Relaxed structures: Zn8S5Te3

One point defect at a time was put into Zn8S5Te3: Te-on-S antisite (site 2 of 5); S vacancy (site 4 of 5); Te vacancy (site 2 of 3). The perfect cell has 32 atoms. Its lattice was held, and the atoms relaxed.

Zn8S5Te3 (Cm), relaxed in HSE06:
{"group": "Cm", "cell": {"a": 27.265, "b": 4.031, "c": 6.969, "beta": 104.68}, "sites": [["S", "2a", 0.029, 0.5, 0.8522], ["S", "2a", 0.154, 0, 0.8266], ["S", "2a", 0.2843, 0, 0.6248], ["S", "2a", 0.4043, 0.5, 0.5788], ["S", "2a", 0.4076, 0, 0.066], ["Te", "2a", 0.0276, 0, 0.3631], ["Te", "2a", 0.159, 0.5, 0.3241], ["Te", "2a", 0.285, 0.5, 0.1134], ["Zn", "2a", 0.1207, 0.5, 0.9356], ["Zn", "2a", 0.1257, 0, 0.4837], ["Zn", "2a", 0.2448, 0, 0.8935], ["Zn", "2a", 0.2582, 0.5, 0.4464], ["Zn", "2a", 0.3747, 0, 0.7127], ["Zn", "2a", 0.3849, 0.5, 0.2143], ["Zn", "2a", 0.4939, 0.5, 0.6829], ["Zn", "2a", 0.4965, 0, 0.1318]]}

A neutral Te-on-S antisite (site 2 of 5) in Zn8S5Te3 (Cm), 32-atom cell, relaxed in HSE06:
32
Lattice="-1.7874 -4.0308 6.7358 1.7874 -4.0308 -6.7358 11.8599 2.0154 6.7221" pbc="T T T"
S 5.059 -4.031 -3.546
Te 1.347 -4.044 -2.054
Zn 3.894 -4.036 -1.547
Te 7.856 -4.028 -0.388
Te 4.314 -6.068 -0.032
Te 4.297 -1.993 -0.04
Zn 6.828 -1.853 0.527
S 0.417 -6.041 1.376
S 0.4 -2.021 1.386
S 10.674 -1.99 1.566
Zn 2.71 -6.031 2.044
Zn 2.696 -2.03 2.044
Zn 12.967 -1.998 2.073
Te 6.969 -6.051 3.086
Te 6.967 -2.011 3.082
S 3.33 -4.029 3.233
Zn 9.526 -2.005 3.729
Zn 5.53 0 3.815
Zn 5.603 -4.03 3.981
Te -0.491 -4.017 4.661
S 9.778 -4.029 5.027
S 9.858 -0.004 5.021
Zn 2.037 -4.024 5.153
Zn 11.996 -4.022 5.779
Zn 12.067 -0.007 5.782
S 6.09 -4.034 6.327
Zn 8.388 -4.034 6.98
Zn 8.573 0.003 7.027
Zn 5.058 -2.178 7.266
S 8.871 -2.041 8.294
Zn 11.161 -2.034 8.789
Zn 7.742 -2.028 10.469

A neutral Te-on-S antisite (site 2 of 5) in Zn8S5Te3 (Cm), 32-atom cell, relaxed in PBEsol (doubtful: it relaxed to a cell whose proportions differ from the given one's by over 8%):
32
Lattice="-1.764 -3.9779 6.6431 1.764 -3.9779 -6.6431 11.7193 1.989 6.6334" pbc="T T T"
S 4.993 -3.978 -3.509
Te 1.336 -3.993 -2.021
Zn 3.856 -3.984 -1.529
Te 7.756 -3.975 -0.386
Te 4.269 -5.989 -0.025
Te 4.247 -1.965 -0.035
Zn 6.748 -1.823 0.524
S 0.411 -5.961 1.369
S 0.391 -1.995 1.381
S 10.541 -1.963 1.543
Zn 2.672 -5.949 2.017
Zn 2.657 -2.006 2.018
Zn 12.806 -1.971 2.046
Te 6.891 -1.984 3.049
Te 6.895 -5.972 3.055
S 3.293 -3.976 3.182
Zn 9.424 -1.978 3.682
Zn 5.452 0 3.753
Zn 5.527 -3.978 3.923
Te -0.486 -3.964 4.598
S 9.665 -3.976 4.96
S 9.749 -0.004 4.955
Zn 2.013 -3.968 5.076
Zn 11.851 -3.968 5.715
Zn 11.927 -0.01 5.719
S 6.02 -3.982 6.233
Zn 8.285 -3.982 6.881
Zn 8.47 0.003 6.927
Zn 5.006 -2.156 7.173
S 8.758 -2.015 8.177
Zn 11.021 -2.007 8.667
Zn 7.665 -2.002 10.329

A neutral Te-on-S antisite (site 2 of 5) in Zn8S5Te3 (Cm), 32-atom cell, relaxed in r2SCAN:
32
Lattice="-1.7741 -4.0077 6.6905 1.7741 -4.0077 -6.6905 11.806 2.0039 6.6861" pbc="T T T"
S 5.032 -4.009 -3.522
Te 1.338 -4.02 -2.038
Zn 3.871 -4.013 -1.538
Te 7.82 -4.005 -0.375
Te 4.297 -6.033 -0.032
Te 4.279 -1.981 -0.039
Zn 6.794 -1.841 0.528
S 0.419 -6.007 1.369
S 0.4 -2.01 1.379
S 10.626 -1.978 1.562
Zn 2.698 -5.996 2.032
Zn 2.684 -2.018 2.032
Zn 12.906 -1.986 2.065
Te 6.937 -6.017 3.073
Te 6.934 -1.998 3.069
S 3.317 -4.006 3.212
Zn 9.48 -1.993 3.711
Zn 5.5 0 3.797
Zn 5.573 -4.007 3.96
Te -0.485 -3.994 4.631
S 9.734 -4.006 5.001
S 9.816 -0.004 4.995
Zn 2.028 -4 5.117
Zn 11.938 -3.999 5.752
Zn 12.009 -0.007 5.755
S 6.065 -4.011 6.29
Zn 8.349 -4.011 6.939
Zn 8.538 0.003 6.987
Zn 5.038 -2.168 7.222
S 8.836 -2.031 8.244
Zn 11.113 -2.023 8.736
Zn 7.709 -2.017 10.405

A neutral S vacancy (site 4 of 5) in Zn8S5Te3 (Cm), 32-atom cell, relaxed in HSE06:
31
Lattice="-1.7874 -4.0308 6.7358 1.7874 -4.0308 -6.7358 11.8599 2.0154 6.7221" pbc="T T T"
S 5.159 -4.039 -3.468
Te 1.27 -3.974 -2.096
Zn 3.79 -3.97 -1.584
S 7.843 -4.037 -0.376
Te 4.355 -6.046 -0.141
Te 4.339 -1.975 -0.069
Zn 6.912 -2.02 0.459
S 0.463 -2.054 1.257
S 10.556 -2.07 1.533
Zn 2.719 -1.983 1.99
Zn 3.4 -5.994 2.233
Zn 12.712 -2.525 2.169
Te 6.935 -6.026 3.075
Te 6.964 -2.01 3.059
S 3.354 -3.952 3.298
Zn 9.504 -2.036 3.77
Zn 5.655 -0.014 4.04
Zn 5.638 -3.989 4.061
Te -0.609 -3.787 4.507
S 9.785 -4.032 5.048
S 9.768 0.008 5.02
Zn 1.858 -4.06 5.119
Zn 12.046 0.185 5.643
Zn 11.88 -3.735 6.317
S 6.065 -4.038 6.376
Zn 8.378 -4 6.953
Zn 8.364 -0.06 6.964
Zn 5.129 -2.021 7.201
S 8.811 -2.038 8.266
Zn 11.295 -2.4 8.429
Zn 7.751 -2.001 10.456

A neutral S vacancy (site 4 of 5) in Zn8S5Te3 (Cm), 32-atom cell, relaxed in PBEsol (doubtful: it relaxed to a cell whose proportions differ from the given one's by over 8%):
31
Lattice="-1.764 -3.9779 6.6431 1.764 -3.9779 -6.6431 11.7193 1.989 6.6334" pbc="T T T"
S 5.089 -3.993 -3.421
Te 1.239 -3.929 -2.058
Zn 3.734 -3.919 -1.565
S 7.752 -3.987 -0.376
Te 4.303 -5.971 -0.142
Te 4.289 -1.952 -0.058
Zn 6.836 -1.996 0.449
S 0.448 -2.045 1.253
S 10.421 -2.032 1.505
Zn 2.679 -1.962 1.973
Zn 12.575 -2.438 2.113
Zn 3.336 -5.915 2.201
Te 6.866 -5.946 3.036
Te 6.892 -1.986 3.021
S 3.303 -3.895 3.26
Zn 9.408 -2.011 3.724
Zn 5.556 -3.94 3.997
Zn 5.575 -0.013 3.976
Te -0.62 -3.713 4.453
S 9.689 -3.981 4.991
S 9.659 0.006 4.957
Zn 1.824 -4.014 5.053
Zn 11.908 0.185 5.582
S 5.993 -3.985 6.283
Zn 11.758 -3.721 6.259
Zn 8.274 -3.951 6.856
Zn 8.268 -0.059 6.868
Zn 5.07 -1.995 7.099
S 8.724 -2.013 8.153
Zn 11.166 -2.358 8.309
Zn 7.675 -1.974 10.318

A neutral S vacancy (site 4 of 5) in Zn8S5Te3 (Cm), 32-atom cell, relaxed in r2SCAN:
31
Lattice="-1.7741 -4.0077 6.6905 1.7741 -4.0077 -6.6905 11.806 2.0039 6.6861" pbc="T T T"
S 5.127 -4.017 -3.443
Te 1.262 -3.948 -2.088
Zn 3.765 -3.95 -1.573
S 7.806 -4.015 -0.368
Te 4.331 -6.011 -0.134
Te 4.321 -1.966 -0.065
Zn 6.881 -2.01 0.46
S 0.46 -2.048 1.25
S 10.504 -2.054 1.526
Zn 2.704 -1.973 1.981
Zn 3.362 -5.96 2.222
Zn 12.651 -2.504 2.151
Te 6.932 -1.998 3.048
Te 6.911 -5.991 3.064
S 3.335 -3.928 3.28
Zn 9.46 -2.024 3.754
Zn 5.605 -3.97 4.036
Zn 5.622 -0.01 4.016
Te -0.602 -3.765 4.481
S 9.749 -4.007 5.028
S 9.727 0.008 4.996
Zn 1.852 -4.037 5.091
Zn 11.99 0.183 5.618
S 6.038 -4.014 6.338
Zn 11.833 -3.715 6.293
Zn 8.337 -3.976 6.912
Zn 8.328 -0.061 6.923
Zn 5.106 -2.009 7.158
S 8.786 -2.027 8.216
Zn 11.257 -2.391 8.366
Zn 7.726 -1.986 10.394

A neutral Te vacancy (site 2 of 3) in Zn8S5Te3 (Cm), 32-atom cell, relaxed in HSE06:
31
Lattice="-1.7874 -4.0308 6.7358 1.7874 -4.0308 -6.7358 11.8599 2.0154 6.7221" pbc="T T T"
S 5.13 -3.99 -3.484
Te 1.522 -3.958 -1.927
Zn 4.189 -3.426 -1.319
S 7.801 -4.023 -0.481
Zn 6.472 -2.015 0.038
S 0.424 -6.042 1.397
S 0.36 -2.018 1.486
S 10.649 -2.008 1.531
Zn 2.783 -6.048 1.929
Zn 12.95 -1.968 2.176
Zn 2.395 -2.014 2.654
Te 6.852 -2.018 2.725
Te 6.97 -6.043 3
S 3.334 -4.073 3.252
Zn 9.414 -2.023 3.627
Zn 5.653 -3.985 3.909
Zn 5.664 -0.045 3.911
Te -0.3 -4.102 4.815
S 9.832 -4.005 4.994
S 9.749 -0.03 5.012
Zn 2.381 -4.614 5.414
Zn 12.103 -4.015 5.776
Zn 11.968 -0.018 5.807
S 6.029 -4.042 6.248
Te 2.554 -2.019 6.531
Zn 8.364 -4.046 6.937
Zn 8.333 0.015 6.964
Zn 5.093 -2.023 7.124
S 8.843 -2.024 8.275
Zn 11.145 -2.062 8.911
Zn 7.715 -2.012 10.453

A neutral Te vacancy (site 2 of 3) in Zn8S5Te3 (Cm), 32-atom cell, relaxed in PBEsol:
31
Lattice="-1.764 -3.9779 6.6431 1.764 -3.9779 -6.6431 11.7193 1.989 6.6334" pbc="T T T"
S 5.074 -3.927 -3.434
Te 1.531 -3.9 -1.885
Zn 4.163 -3.349 -1.291
Zn 0.245 -5.948 -0.926
S 7.699 -3.964 -0.47
Zn 6.33 -1.987 -0.008
S 0.422 -5.961 1.387
S 0.346 -1.993 1.479
S 10.524 -1.981 1.511
Zn 2.753 -5.968 1.898
Zn 12.795 -1.939 2.157
Zn 2.356 -1.987 2.649
Te 6.768 -1.99 2.655
Te 6.889 -5.964 2.959
S 3.3 -4.029 3.21
Zn 9.294 -1.996 3.573
Zn 5.586 -3.925 3.853
Zn 5.597 -0.052 3.859
Te -0.275 -4.055 4.766
S 9.725 -3.95 4.927
S 9.631 -0.033 4.945
Zn 2.375 -4.587 5.35
Zn 11.817 -0.022 5.745
S 5.954 -3.996 6.162
Te 2.524 -1.992 6.417
Zn 8.261 -3.995 6.841
Zn 8.226 0.017 6.873
Zn 5.038 -1.998 7.018
S 8.735 -1.999 8.161
Zn 11.01 -2.037 8.8
Zn 7.631 -1.987 10.315

A neutral Te vacancy (site 2 of 3) in Zn8S5Te3 (Cm), 32-atom cell, relaxed in r2SCAN:
31
Lattice="-1.7741 -4.0077 6.6905 1.7741 -4.0077 -6.6905 11.806 2.0039 6.6861" pbc="T T T"
S 5.105 -3.962 -3.457
Te 1.521 -3.932 -1.903
Zn 4.178 -3.38 -1.301
S 7.761 -3.997 -0.472
Zn 6.394 -2.004 0.013
S 0.425 -6.007 1.392
S 0.361 -2.007 1.481
S 10.603 -1.997 1.527
Zn 2.773 -6.013 1.916
Zn 12.89 -1.956 2.175
Zn 2.385 -2.002 2.646
Te 6.811 -2.006 2.695
Te 6.941 -6.008 2.986
S 3.322 -4.054 3.234
Zn 9.361 -2.011 3.602
Zn 5.627 -3.96 3.885
Zn 5.638 -0.046 3.889
Te -0.292 -4.081 4.794
S 9.791 -3.98 4.966
S 9.703 -0.033 4.985
Zn 2.382 -4.611 5.388
Zn 12.045 -3.99 5.75
Zn 11.904 -0.02 5.782
S 6.004 -4.023 6.209
Te 2.556 -2.008 6.488
Zn 8.326 -4.025 6.895
Zn 8.292 0.016 6.924
Zn 5.082 -2.013 7.077
S 8.809 -2.013 8.225
Zn 11.098 -2.051 8.864
Zn 7.686 -2.001 10.391
